Relaxed structures from a DFT study of interstitial Ru in WSe2 (P63/mmc)

They can include metastable forms and reference structures, such as a clean host or a free molecule. Learned potentials proposed many of the starting structures, and made any amorphous part.

A periodic cell (RuSe36W18, charge +2), relaxed in r2SCAN+rVV10:
55
Lattice="9.9001 0 0 4.95 8.5737 0 0 0 13.1509" pbc="T T T"
Se 4.952 0.954 1.634
Se 3.296 3.82 1.632
Se 6.613 3.822 1.624
Se 1.592 0.921 1.7
Se 8.308 0.922 1.692
Se 9.903 3.811 1.659
Se 4.949 6.742 1.696
Se 8.246 6.678 1.66
Se 11.56 6.68 1.663
W 3.307 1.913 3.288
W 6.59 1.917 3.288
W 4.952 4.751 3.287
W 8.247 4.764 3.311
W 11.549 4.764 3.313
W 9.898 7.624 3.313
W 9.892 1.929 3.366
W 6.614 7.606 3.368
W 13.18 7.613 3.369
Se 1.675 0.973 4.991
Se 4.955 0.976 4.959
Se 8.227 0.974 4.996
Se 3.318 3.809 4.959
Se 6.589 3.807 4.96
Se 9.903 3.842 4.995
Se 4.951 6.643 4.997
Se 8.277 6.66 4.996
Se 11.528 6.661 4.999
Se 3.321 1.913 8.147
Se 6.572 1.913 8.147
Se 9.9 1.931 8.147
Se 4.946 4.731 8.148
Se 6.624 7.601 8.148
Se 8.261 4.766 8.184
Se 11.532 4.764 8.185
Se 9.895 7.597 8.186
Se 13.174 7.601 8.153
W 4.952 0.949 9.832
W 1.669 0.96 9.777
W 8.236 0.97 9.775
W 3.3 3.81 9.832
W 6.601 3.809 9.833
W 4.959 6.644 9.777
W 9.898 3.823 9.857
W 8.259 6.657 9.857
W 11.542 6.66 9.857
Se 13.26 7.654 11.441
Se 9.9 1.833 11.45
Se 3.29 1.894 11.482
Se 6.604 1.896 11.484
Se 4.947 4.763 11.485
Se 8.236 4.751 11.52
Se 11.552 4.754 11.513
Se 9.897 7.619 11.511
Se 6.542 7.651 11.454
Ru 14.845 8.571 13.147

A periodic cell (RuSe36W18, charge +2, atomic moments summing to 1.8 μB), relaxed in r2SCAN+rVV10:
55
Lattice="9.9001 0 0 4.95 8.5737 0 0 0 13.1509" pbc="T T T"
Ru 3.294 1.907 0.475
Se 1.565 0.905 1.725
Se 5.033 0.911 1.723
Se 8.251 0.962 1.693
Se 6.607 3.815 1.682
Se 9.904 3.815 1.684
Se 3.304 3.907 1.725
Se 4.958 6.666 1.691
Se 8.255 6.671 1.684
Se 11.552 6.671 1.684
W 8.249 4.762 3.34
W 13.195 7.615 3.344
W 3.293 1.898 3.359
W 6.61 1.924 3.359
W 9.877 1.921 3.362
W 4.974 4.761 3.358
W 11.521 4.77 3.36
W 6.604 7.592 3.362
W 9.892 7.593 3.361
Se 8.246 0.946 5.018
Se 1.647 0.951 5.011
Se 4.951 0.953 5.01
Se 3.3 3.814 5.006
Se 6.616 3.82 5.025
Se 9.893 3.821 5.026
Se 4.943 6.669 5.019
Se 8.254 6.661 5.027
Se 11.558 6.674 5.022
Se 3.301 1.904 8.136
Se 6.62 1.913 8.132
Se 9.88 1.91 8.133
Se 4.968 4.772 8.132
Se 11.531 4.773 8.132
Se 6.594 7.597 8.133
Se 9.902 7.594 8.13
Se 8.251 4.763 8.169
Se 13.197 7.617 8.158
W 1.609 0.929 9.768
W 5.002 0.924 9.767
W 8.252 0.961 9.812
W 6.597 3.809 9.817
W 9.913 3.807 9.816
W 3.302 3.871 9.768
W 4.958 6.666 9.812
W 8.253 6.685 9.816
W 11.547 6.666 9.813
Se 3.302 1.905 11.275
Se 6.594 1.895 11.469
Se 9.9 1.893 11.468
Se 4.94 4.763 11.471
Se 8.25 4.763 11.471
Se 11.553 4.764 11.474
Se 6.59 7.625 11.468
Se 9.903 7.622 11.473
Se 13.196 7.618 11.472

A periodic cell (RuSe36W18, charge +4), relaxed in r2SCAN+rVV10:
55
Lattice="9.9001 0 0 4.95 8.5737 0 0 0 13.1509" pbc="T T T"
Ru 3.29 1.858 0.499
Se 1.563 0.868 1.706
Se 5.03 0.871 1.71
Se 8.252 0.94 1.697
Se 6.623 3.788 1.662
Se 9.895 3.789 1.661
Se 3.298 3.863 1.702
Se 4.973 6.622 1.69
Se 8.258 6.629 1.668
Se 11.542 6.631 1.689
W 6.59 1.915 3.345
W 4.987 4.694 3.34
W 8.25 4.729 3.338
W 13.197 7.572 3.327
W 3.292 1.854 3.374
W 9.898 1.918 3.351
W 11.5 4.705 3.35
W 6.635 7.557 3.356
W 9.861 7.558 3.358
Se 1.64 0.919 5.015
Se 4.955 0.922 5.014
Se 8.248 0.914 4.99
Se 3.302 3.776 5
Se 6.618 3.788 5.031
Se 9.893 3.789 5.04
Se 4.947 6.627 4.996
Se 8.252 6.624 5.046
Se 11.553 6.634 5.001
Se 6.618 1.907 8.143
Se 9.88 1.908 8.145
Se 4.967 4.776 8.141
Se 11.532 4.772 8.146
Se 6.592 7.598 8.146
Se 9.905 7.596 8.144
Se 13.194 7.617 8.146
Se 3.3 1.907 8.16
Se 8.249 4.761 8.188
W 1.607 0.93 9.783
W 5.007 0.929 9.783
W 8.254 0.945 9.82
W 6.585 3.804 9.836
W 9.918 3.801 9.835
W 3.31 3.88 9.782
W 4.943 6.676 9.82
W 8.256 6.692 9.832
W 11.568 6.679 9.824
Se 3.302 1.912 11.309
Se 6.599 1.89 11.483
Se 9.894 1.889 11.481
Se 4.939 4.772 11.487
Se 8.249 4.761 11.479
Se 11.552 4.769 11.488
Se 6.586 7.622 11.478
Se 9.906 7.622 11.488
Se 13.196 7.618 11.496

A periodic cell (RuSe36W18), relaxed in r2SCAN+rVV10:
55
Lattice="9.9001 0 0 4.95 8.5737 0 0 0 13.1509" pbc="T T T"
Ru 3.278 1.899 0.502
Se 1.565 0.909 1.696
Se 5.017 0.928 1.696
Se 8.254 0.961 1.701
Se 6.594 3.81 1.698
Se 9.918 3.809 1.704
Se 3.309 3.888 1.697
Se 4.956 6.671 1.698
Se 8.255 6.685 1.701
Se 11.562 6.675 1.693
W 8.248 4.759 3.343
W 3.292 1.895 3.36
W 6.609 1.905 3.36
W 9.875 1.903 3.373
W 4.951 4.771 3.36
W 11.541 4.777 3.367
W 6.586 7.6 3.369
W 9.906 7.602 3.363
W 13.197 7.617 3.357
Se 8.245 0.945 5.03
Se 1.648 0.951 5.011
Se 4.954 0.951 5.005
Se 3.301 3.811 5.007
Se 6.614 3.819 5.017
Se 9.895 3.824 5.021
Se 4.942 6.669 5.03
Se 8.259 6.661 5.017
Se 11.566 6.678 5.03
Se 3.3 1.904 8.14
Se 6.618 1.917 8.125
Se 9.883 1.911 8.129
Se 4.969 4.768 8.127
Se 11.527 4.769 8.126
Se 6.596 7.6 8.127
Se 9.897 7.594 8.124
Se 8.251 4.763 8.164
Se 13.198 7.618 8.153
W 1.622 0.936 9.772
W 4.994 0.93 9.765
W 8.253 0.969 9.804
W 6.598 3.809 9.811
W 9.915 3.805 9.811
W 3.303 3.86 9.769
W 4.964 6.663 9.804
W 8.252 6.689 9.811
W 11.542 6.663 9.8
Se 3.309 1.905 11.345
Se 6.586 1.891 11.464
Se 9.907 1.889 11.466
Se 4.935 4.757 11.465
Se 8.249 4.763 11.464
Se 11.558 4.76 11.465
Se 6.589 7.633 11.466
Se 9.904 7.629 11.464
Se 13.195 7.617 11.455

A periodic cell (RuSe36W18, atomic moments summing to 1.8 μB), relaxed in r2SCAN+rVV10:
55
Lattice="9.9001 0 0 4.95 8.5737 0 0 0 13.1509" pbc="T T T"
Ru 3.2 1.91 0.492
Se 1.518 0.853 1.705
Se 5.023 0.937 1.675
Se 8.239 0.963 1.704
Se 6.615 3.825 1.698
Se 9.915 3.803 1.7
Se 3.34 3.92 1.701
Se 4.958 6.663 1.715
Se 8.251 6.671 1.7
Se 11.551 6.677 1.7
W 3.288 1.91 3.35
W 6.605 1.931 3.37
W 9.874 1.9 3.379
W 4.984 4.765 3.387
W 8.262 4.763 3.359
W 11.544 4.769 3.365
W 6.6 7.581 3.398
W 9.888 7.606 3.367
W 13.194 7.621 3.362
Se 8.24 0.949 5.036
Se 1.663 0.956 5.015
Se 4.938 0.964 5.002
Se 3.306 3.805 5.013
Se 6.631 3.818 5.042
Se 9.91 3.813 5.03
Se 4.939 6.67 5.046
Se 8.272 6.66 5.04
Se 11.553 6.675 5.026
Se 3.304 1.904 8.125
Se 6.62 1.912 8.121
Se 9.884 1.909 8.124
Se 4.97 4.772 8.119
Se 11.528 4.772 8.12
Se 6.596 7.601 8.121
Se 9.9 7.597 8.12
Se 8.252 4.762 8.157
Se 13.197 7.618 8.151
W 1.624 0.934 9.759
W 4.995 0.93 9.757
W 8.254 0.964 9.803
W 6.597 3.808 9.803
W 9.913 3.805 9.804
W 3.305 3.861 9.753
W 4.962 6.666 9.8
W 8.252 6.683 9.803
W 11.543 6.663 9.799
Se 3.317 1.912 11.316
Se 6.591 1.895 11.46
Se 9.913 1.892 11.463
Se 4.938 4.757 11.458
Se 8.249 4.761 11.463
Se 11.56 4.756 11.46
Se 6.596 7.633 11.46
Se 9.902 7.626 11.461
Se 13.196 7.616 11.46

A periodic cell (RuSe36W18, charge -2), relaxed in r2SCAN+rVV10:
55
Lattice="9.9001 0 0 4.95 8.5737 0 0 0 13.1509" pbc="T T T"
Ru 3.282 1.89 0.547
Se 1.505 0.876 1.635
Se 5.083 0.902 1.639
Se 3.319 3.945 1.635
Se 8.247 0.968 1.721
Se 6.604 3.814 1.708
Se 9.91 3.809 1.709
Se 4.956 6.662 1.719
Se 8.253 6.682 1.709
Se 11.553 6.669 1.718
W 3.288 1.895 3.304
W 6.609 1.924 3.391
W 9.873 1.917 3.392
W 4.967 4.761 3.387
W 8.252 4.765 3.367
W 11.537 4.763 3.38
W 6.594 7.592 3.389
W 9.896 7.603 3.381
W 13.196 7.617 3.371
Se 8.245 0.945 5.047
Se 1.678 0.97 4.996
Se 4.918 0.972 4.994
Se 3.302 3.773 4.995
Se 6.62 3.825 5.045
Se 9.897 3.82 5.039
Se 4.942 6.67 5.045
Se 8.254 6.667 5.036
Se 11.559 6.672 5.038
Se 3.299 1.905 8.126
Se 6.614 1.915 8.12
Se 9.881 1.91 8.117
Se 4.967 4.766 8.122
Se 11.531 4.768 8.121
Se 6.594 7.6 8.114
Se 9.899 7.601 8.119
Se 13.199 7.619 8.149
Se 8.253 4.763 8.156
W 1.629 0.938 9.756
W 4.978 0.939 9.76
W 8.253 0.969 9.799
W 3.302 3.844 9.764
W 6.6 3.808 9.801
W 9.918 3.801 9.802
W 4.967 6.665 9.798
W 8.251 6.691 9.8
W 11.541 6.665 9.794
Se 3.292 1.901 11.399
Se 6.577 1.895 11.46
Se 9.921 1.887 11.462
Se 4.935 4.749 11.458
Se 8.253 4.764 11.457
Se 11.564 4.753 11.459
Se 6.598 7.644 11.462
Se 9.898 7.638 11.458
Se 13.197 7.618 11.452

A periodic cell (RuSe36W18, charge -1, atomic moments summing to 0.9 μB), relaxed in r2SCAN+rVV10:
55
Lattice="9.9001 0 0 4.95 8.5737 0 0 0 13.1509" pbc="T T T"
Ru 3.28 1.896 0.519
Se 1.539 0.894 1.67
Se 5.045 0.917 1.676
Se 8.252 0.964 1.714
Se 6.599 3.812 1.708
Se 9.915 3.809 1.711
Se 3.313 3.913 1.674
Se 4.956 6.668 1.711
Se 8.255 6.684 1.71
Se 11.558 6.672 1.71
W 3.292 1.895 3.339
W 6.61 1.912 3.379
W 9.874 1.909 3.388
W 4.957 4.767 3.378
W 8.25 4.762 3.359
W 11.538 4.77 3.381
W 6.59 7.596 3.383
W 9.902 7.602 3.379
W 13.197 7.617 3.367
Se 8.245 0.945 5.043
Se 1.662 0.96 5.007
Se 4.938 0.96 5.004
Se 3.301 3.793 5.006
Se 6.616 3.822 5.034
Se 9.895 3.821 5.035
Se 4.941 6.67 5.042
Se 8.256 6.663 5.031
Se 11.563 6.676 5.039
Se 3.299 1.905 8.129
Se 6.617 1.916 8.117
Se 9.882 1.911 8.119
Se 4.968 4.768 8.12
Se 11.529 4.769 8.118
Se 6.595 7.6 8.117
Se 9.898 7.597 8.116
Se 13.199 7.619 8.148
Se 8.252 4.763 8.156
W 1.625 0.937 9.759
W 4.987 0.934 9.756
W 8.253 0.969 9.798
W 6.598 3.808 9.801
W 9.916 3.803 9.802
W 3.303 3.853 9.76
W 4.966 6.664 9.797
W 8.252 6.69 9.801
W 11.541 6.664 9.792
Se 3.303 1.903 11.364
Se 13.196 7.617 11.448
Se 6.58 1.893 11.457
Se 9.914 1.888 11.459
Se 4.934 4.752 11.457
Se 8.25 4.764 11.456
Se 11.562 4.756 11.457
Se 6.594 7.638 11.459
Se 9.901 7.634 11.456

A periodic cell (RuSe36W18, charge +1, atomic moments summing to 0.9 μB), relaxed in r2SCAN+rVV10:
55
Lattice="9.9001 0 0 4.95 8.5737 0 0 0 13.1509" pbc="T T T"
Ru 3.291 1.963 0.48
Se 1.591 0.897 1.712
Se 5.006 0.905 1.711
Se 8.25 0.96 1.69
Se 6.596 3.815 1.69
Se 9.912 3.814 1.69
Se 3.303 3.935 1.724
Se 4.961 6.67 1.695
Se 8.256 6.664 1.688
Se 11.551 6.674 1.69
W 8.25 4.755 3.345
W 13.197 7.618 3.349
W 3.291 1.901 3.363
W 6.605 1.914 3.353
W 9.884 1.911 3.357
W 4.965 4.774 3.371
W 11.529 4.78 3.373
W 6.608 7.587 3.37
W 9.891 7.588 3.368
Se 1.647 0.947 5.011
Se 8.247 0.949 5.016
Se 4.949 0.95 5.006
Se 3.3 3.812 5.016
Se 6.615 3.81 5.023
Se 9.892 3.808 5.024
Se 8.255 6.649 5.031
Se 4.943 6.674 5.03
Se 11.561 6.679 5.031
Se 3.3 1.901 8.134
Se 6.619 1.914 8.129
Se 9.881 1.911 8.129
Se 4.968 4.77 8.129
Se 11.531 4.772 8.128
Se 6.594 7.597 8.128
Se 9.901 7.596 8.126
Se 8.251 4.763 8.164
Se 13.199 7.619 8.155
W 1.612 0.928 9.765
W 4.998 0.924 9.764
W 8.252 0.964 9.809
W 6.598 3.81 9.812
W 9.912 3.807 9.812
W 3.301 3.861 9.766
W 4.959 6.664 9.808
W 8.253 6.684 9.811
W 11.546 6.664 9.806
Se 3.301 1.895 11.298
Se 6.592 1.895 11.467
Se 9.903 1.893 11.467
Se 4.938 4.758 11.468
Se 8.251 4.764 11.47
Se 11.557 4.76 11.469
Se 6.59 7.626 11.466
Se 9.905 7.623 11.468
Se 13.197 7.618 11.467

A periodic cell (RuSe36W18, charge +1, atomic moments summing to 2.7 μB), relaxed in r2SCAN+rVV10:
55
Lattice="9.9001 0 0 4.95 8.5737 0 0 0 13.1509" pbc="T T T"
Ru 3.289 1.899 0.478
Se 1.54 0.892 1.72
Se 5.054 0.904 1.72
Se 8.249 0.966 1.713
Se 6.611 3.818 1.7
Se 9.901 3.816 1.7
Se 3.307 3.924 1.72
Se 4.958 6.663 1.711
Se 8.253 6.67 1.699
Se 11.548 6.669 1.706
W 3.293 1.898 3.358
W 6.611 1.931 3.383
W 9.877 1.927 3.385
W 4.978 4.758 3.382
W 8.252 4.765 3.364
W 11.521 4.766 3.38
W 6.607 7.589 3.384
W 9.889 7.594 3.381
W 13.195 7.617 3.363
Se 8.247 0.947 5.038
Se 1.657 0.957 5.019
Se 4.941 0.959 5.017
Se 3.301 3.8 5.016
Se 6.618 3.822 5.048
Se 9.895 3.819 5.047
Se 4.943 6.668 5.037
Se 8.254 6.663 5.047
Se 11.556 6.672 5.037
Se 3.301 1.905 8.119
Se 6.62 1.913 8.117
Se 9.878 1.91 8.117
Se 4.968 4.774 8.117
Se 11.53 4.774 8.115
Se 6.593 7.597 8.116
Se 9.902 7.596 8.114
Se 13.198 7.618 8.146
Se 8.251 4.763 8.153
W 1.61 0.929 9.747
W 4.999 0.926 9.748
W 3.302 3.868 9.749
W 8.252 0.962 9.798
W 6.596 3.809 9.799
W 9.914 3.807 9.798
W 4.96 6.666 9.798
W 8.253 6.684 9.798
W 11.545 6.666 9.797
Se 3.3 1.905 11.271
Se 6.591 1.896 11.454
Se 9.906 1.894 11.454
Se 4.94 4.759 11.455
Se 8.251 4.763 11.457
Se 11.556 4.76 11.458
Se 6.595 7.629 11.454
Se 9.902 7.626 11.457
Se 13.197 7.617 11.459

A periodic cell (RuSe36W18, charge +3, atomic moments summing to 0.9 μB), relaxed in r2SCAN+rVV10:
55
Lattice="9.9001 0 0 4.95 8.5737 0 0 0 13.1509" pbc="T T T"
Ru 3.289 1.873 0.482
Se 1.567 0.869 1.732
Se 5.026 0.875 1.728
Se 8.25 0.926 1.698
Se 6.607 3.78 1.689
Se 9.904 3.78 1.692
Se 3.301 3.869 1.736
Se 4.959 6.629 1.698
Se 8.255 6.633 1.691
Se 11.55 6.635 1.691
W 3.294 1.861 3.374
W 6.61 1.89 3.364
W 9.878 1.887 3.37
W 4.975 4.726 3.366
W 8.249 4.724 3.35
W 11.52 4.733 3.372
W 6.607 7.554 3.371
W 9.889 7.555 3.369
W 13.193 7.579 3.354
Se 1.647 0.915 5.016
Se 4.955 0.919 5.014
Se 8.248 0.911 5.02
Se 3.302 3.776 5.016
Se 6.615 3.782 5.029
Se 9.894 3.782 5.032
Se 4.944 6.634 5.022
Se 8.255 6.625 5.032
Se 11.559 6.638 5.027
Se 3.298 1.904 8.147
Se 6.618 1.914 8.137
Se 9.877 1.91 8.138
Se 4.967 4.775 8.137
Se 11.529 4.775 8.137
Se 6.591 7.599 8.14
Se 9.901 7.596 8.134
Se 8.251 4.764 8.175
Se 13.195 7.618 8.165
W 1.608 0.93 9.765
W 5.005 0.925 9.761
W 8.253 0.96 9.81
W 6.598 3.813 9.811
W 9.915 3.806 9.811
W 3.304 3.874 9.762
W 4.957 6.667 9.81
W 8.255 6.685 9.811
W 11.546 6.668 9.81
Se 3.307 1.906 11.28
Se 6.594 1.894 11.464
Se 9.901 1.893 11.467
Se 4.94 4.762 11.468
Se 8.252 4.762 11.466
Se 11.555 4.761 11.47
Se 6.59 7.625 11.465
Se 9.905 7.623 11.47
Se 13.196 7.617 11.471

A periodic cell (RuSe76W38, charge +2), relaxed in r2SCAN+rVV10:
115
Lattice="-11.5501 -8.5737 0 -13.2001 5.7158 0 -6.6001 0 -13.1509" pbc="T T T"
Se -24.759 -4.757 -11.513
Se -21.452 -4.755 -11.513
Se -18.15 -4.774 -11.491
Se -14.848 -4.753 -11.511
Se -26.397 -1.902 -11.512
Se -23.1 -1.901 -11.52
Se -19.799 -1.91 -11.513
Se -16.499 -1.91 -11.511
Se -13.195 -1.895 -11.511
Se -9.889 -1.895 -11.49
Se -18.148 0.949 -11.51
Se -24.745 0.96 -11.514
Se -21.454 0.953 -11.512
Se -14.859 0.958 -11.511
Se -11.558 0.955 -11.51
Se -16.514 3.82 -11.491
Se -16.555 -7.649 -11.447
Se -8.196 0.922 -11.449
Se -19.799 3.875 -11.447
W -23.102 -3.803 -9.856
W -13.197 -3.803 -9.852
W -21.451 -0.952 -9.854
W -18.149 -0.954 -9.851
W -24.746 -0.949 -9.855
W -14.851 -0.949 -9.85
W -13.205 1.91 -9.851
W -9.915 1.918 -9.85
W -14.834 -6.655 -9.848
W -18.151 -6.645 -9.774
W -26.404 -3.806 -9.842
W -19.8 -3.811 -9.842
W -16.501 -3.811 -9.84
W -8.268 -0.96 -9.774
W -11.547 -0.947 -9.84
W -23.098 1.911 -9.842
W -19.801 1.89 -9.848
W -16.504 1.91 -9.84
W -18.133 4.756 -9.774
Se -21.462 -4.76 -8.185
Se -14.839 -4.758 -8.182
Se -11.552 -4.764 -8.187
Se -26.394 -1.893 -8.183
Se -23.1 -1.902 -8.189
Se -19.803 -1.9 -8.186
Se -16.498 -1.899 -8.183
Se -13.204 -1.901 -8.184
Se -21.446 0.948 -8.183
Se -18.156 0.946 -8.181
Se -14.85 0.952 -8.184
Se -11.555 0.966 -8.183
Se -16.472 3.797 -8.15
Se -13.196 3.816 -8.187
Se -16.477 -7.604 -8.145
Se -18.151 -4.727 -8.149
Se -9.929 -1.919 -8.15
Se -8.276 0.969 -8.145
Se -19.8 3.786 -8.144
Se -18.153 -6.673 -4.964
Se -14.878 -6.654 -5
Se -11.549 -6.643 -5.006
Se -23.074 -3.826 -5.005
Se -19.795 -3.823 -4.968
Se -16.5 -3.809 -4.966
Se -13.194 -3.803 -4.97
Se -9.904 -3.805 -4.968
Se -18.146 -0.956 -4.966
Se -14.852 -0.958 -4.967
Se -11.547 -0.958 -4.964
Se -8.25 -0.955 -4.961
Se -4.955 -0.964 -4.967
Se -21.421 -0.938 -5
Se -19.798 1.907 -4.963
Se -16.511 1.901 -4.968
Se -13.199 1.87 -5.001
Se -9.888 1.903 -4.966
Se -14.873 4.747 -5.005
W -13.217 -7.613 -3.377
W -23.082 -1.897 -3.375
W -13.198 3.787 -3.377
W -21.435 -4.775 -3.3
W -18.144 -4.767 -3.299
W -14.845 -4.767 -3.311
W -8.251 -4.768 -3.308
W -11.549 -4.747 -3.303
W -19.802 -1.91 -3.311
W -16.499 -1.908 -3.3
W -13.201 -1.903 -3.3
W -9.898 -1.905 -3.297
W -6.603 -1.908 -3.295
W -18.152 0.945 -3.298
W -8.247 0.946 -3.295
W -4.945 0.949 -3.309
W -14.849 0.953 -3.31
W -11.55 0.954 -3.309
W -16.515 3.797 -3.302
Se -14.836 -6.677 -1.66
Se -11.55 -6.732 -1.703
Se -23.153 -3.78 -1.701
Se -21.46 -0.963 -1.66
Se -13.199 1.917 -1.66
Se -14.794 4.792 -1.704
Se -19.791 -3.813 -1.64
Se -16.49 -3.815 -1.64
Se -13.202 -3.806 -1.641
Se -9.896 -3.81 -1.638
Se -6.605 -3.818 -1.636
Se -18.155 -0.962 -1.639
Se -8.25 -0.956 -1.63
Se -4.953 -0.955 -1.638
Se -14.851 -0.947 -1.639
Se -11.55 -0.947 -1.637
Se -16.501 1.896 -1.639
Se -9.898 1.898 -1.638
Se -6.591 1.9 -1.637
Ru -0.001 -0.001 0

A periodic cell (RuSe76W38, atomic moments summing to 1.8 μB), relaxed in r2SCAN+rVV10:
115
Lattice="-11.5501 -8.5737 0 -13.2001 5.7158 0 -6.6001 0 -13.1509" pbc="T T T"
Ru -28.16 -0.957 -12.674
Se -16.652 -7.733 -11.467
Se -24.752 -4.772 -11.482
Se -21.447 -4.763 -11.485
Se -18.145 -4.775 -11.477
Se -14.821 -4.655 -11.462
Se -26.334 -1.935 -11.485
Se -23.089 -1.899 -11.482
Se -19.793 -1.905 -11.487
Se -16.503 -1.893 -11.482
Se -13.183 -1.892 -11.476
Se -9.894 -1.903 -11.474
Se -8.271 0.949 -11.475
Se -24.743 0.961 -11.483
Se -21.447 0.951 -11.48
Se -18.151 0.957 -11.481
Se -14.849 0.953 -11.484
Se -11.547 0.954 -11.486
Se -19.809 3.791 -11.467
Se -16.515 3.81 -11.476
W -18.185 -6.669 -9.794
W -14.858 -6.665 -9.82
W -26.412 -3.835 -9.809
W -23.1 -3.809 -9.825
W -19.793 -3.81 -9.822
W -16.515 -3.796 -9.809
W -13.157 -3.79 -9.792
W -21.441 -0.955 -9.819
W -8.25 -0.954 -9.805
W -24.73 -0.927 -9.808
W -18.147 -0.947 -9.818
W -14.844 -0.95 -9.819
W -11.544 -0.942 -9.812
W -23.097 1.903 -9.814
W -19.803 1.898 -9.807
W -16.498 1.906 -9.817
W -13.195 1.902 -9.819
W -9.906 1.906 -9.814
W -18.161 4.717 -9.775
Se -16.496 -7.621 -8.156
Se -21.448 -4.756 -8.161
Se -14.844 -4.763 -8.164
Se -26.406 -1.902 -8.173
Se -23.091 -1.91 -8.156
Se -19.793 -1.907 -8.157
Se -16.496 -1.894 -8.152
Se -9.9 -1.906 -8.15
Se -21.449 0.943 -8.151
Se -18.144 0.95 -8.152
Se -14.845 0.952 -8.157
Se -13.193 3.807 -8.157
Se -18.152 -4.754 -8.142
Se -11.531 -4.761 -8.131
Se -13.193 -1.885 -8.142
Se -11.55 0.96 -8.149
Se -8.269 0.95 -8.134
Se -19.818 3.791 -8.126
Se -16.487 3.793 -8.129
Se -18.146 -6.679 -4.974
Se -14.857 -6.668 -4.972
Se -11.582 -6.66 -5.018
Se -23.108 -3.843 -5.02
Se -19.789 -3.847 -5.02
Se -16.493 -3.816 -4.976
Se -13.208 -3.804 -4.974
Se -9.926 -3.783 -5.021
Se -21.443 -0.953 -5.031
Se -14.838 -0.951 -4.973
Se -18.111 -0.944 -5.022
Se -11.556 -0.945 -4.972
Se -8.251 -0.945 -4.977
Se -4.942 -0.944 -4.975
Se -19.769 1.934 -5.026
Se -16.488 1.909 -4.975
Se -13.203 1.898 -4.972
Se -9.902 1.895 -4.975
Se -14.853 4.762 -4.977
W -8.242 -4.711 -3.402
W -23.133 -1.927 -3.395
W -19.75 -1.93 -3.395
W -13.199 -7.618 -3.32
W -21.45 -4.757 -3.337
W -18.151 -4.771 -3.322
W -14.849 -4.766 -3.308
W -11.543 -4.767 -3.337
W -16.494 -1.901 -3.322
W -13.197 -1.904 -3.305
W -9.904 -1.904 -3.321
W -6.594 -1.906 -3.325
W -18.154 0.949 -3.338
W -14.849 0.949 -3.306
W -11.553 0.954 -3.305
W -8.248 0.953 -3.309
W -4.949 0.953 -3.304
W -16.5 3.812 -3.31
W -13.196 3.81 -3.321
Se -21.426 -0.942 -1.841
Se -11.524 -6.675 -1.68
Se -23.092 -3.786 -1.681
Se -19.799 -3.792 -1.681
Se -16.504 -3.808 -1.654
Se -13.185 -3.819 -1.652
Se -9.879 -3.824 -1.683
Se -6.614 -3.821 -1.684
Se -18.162 -0.96 -1.679
Se -8.248 -0.959 -1.654
Se -16.513 1.899 -1.654
Se -9.899 1.921 -1.652
Se -14.845 4.765 -1.652
Se -14.843 -6.67 -1.643
Se -14.852 -0.956 -1.642
Se -11.544 -0.953 -1.643
Se -4.953 -0.957 -1.645
Se -13.201 1.913 -1.643
Se -6.601 1.909 -1.643
